Relaxed structures: VSe

A uniaxial stress strained VSe along [1-100]. Positive strain is tensile. The atoms and the rest of the lattice relaxed, so that the only stress is the imposed one.

VSe (P63/mmc), +0.8% uniaxial strain along [1-100], spin-polarized, not the ground state, relaxed in r2SCAN (our DFT code):
{"group": "Cmcm", "cell": {"a": 3.779, "b": 6.615, "c": 6.187}, "sites": [["Se", "4c", 0, 0.3325, 0.25], ["V", "4a", 0, 0, 0]]}

VSe (P63/mmc), +0.8% uniaxial strain along [1-100], spin-polarized, not the ground state, relaxed in PBEsol (Quantum ESPRESSO):
{"group": "Cmcm", "cell": {"a": 3.643, "b": 6.374, "c": 5.743}, "sites": [["Se", "4c", 0, 0.3322, 0.25], ["V", "4a", 0, 0, 0]]}

VSe (P63/mmc), +1.6% uniaxial strain along [1-100], spin-polarized, not the ground state, relaxed in r2SCAN (our DFT code):
{"group": "Cmcm", "cell": {"a": 3.77, "b": 6.668, "c": 6.174}, "sites": [["Se", "4c", 0, 0.3318, 0.25], ["V", "4a", 0, 0, 0]]}

VSe (P63/mmc), +2.4% uniaxial strain along [1-100], spin-polarized, not the ground state, relaxed in r2SCAN (our DFT code):
{"group": "Cmcm", "cell": {"a": 3.76, "b": 6.72, "c": 6.162}, "sites": [["Se", "4c", 0, 0.3311, 0.25], ["V", "4a", 0, 0, 0]]}

VSe (P63/mmc), +2.4% uniaxial strain along [1-100], spin-polarized, not the ground state, relaxed in PBEsol (Quantum ESPRESSO):
{"group": "Cmcm", "cell": {"a": 3.631, "b": 6.476, "c": 5.704}, "sites": [["Se", "4c", 0, 0.3304, 0.25], ["V", "4a", 0, 0, 0]]}

VSe (P63/mmc), +2.4% uniaxial strain along [1-100], other dimensions held, spin-polarized, not the ground state, relaxed in r2SCAN (our DFT code):
{"group": "Cmcm", "cell": {"a": 3.789, "b": 6.72, "c": 6.199}, "sites": [["Se", "4c", 0, 0.3318, 0.25], ["V", "4a", 0, 0, 0]]}

VSe (P63/mmc), +2.4% uniaxial strain along [1-100], other dimensions held, spin-polarized, not the ground state, relaxed in PBEsol (Quantum ESPRESSO):
{"group": "Cmcm", "cell": {"a": 3.651, "b": 6.476, "c": 5.76}, "sites": [["Se", "4c", 0, 0.3311, 0.25], ["V", "4a", 0, 0, 0]]}
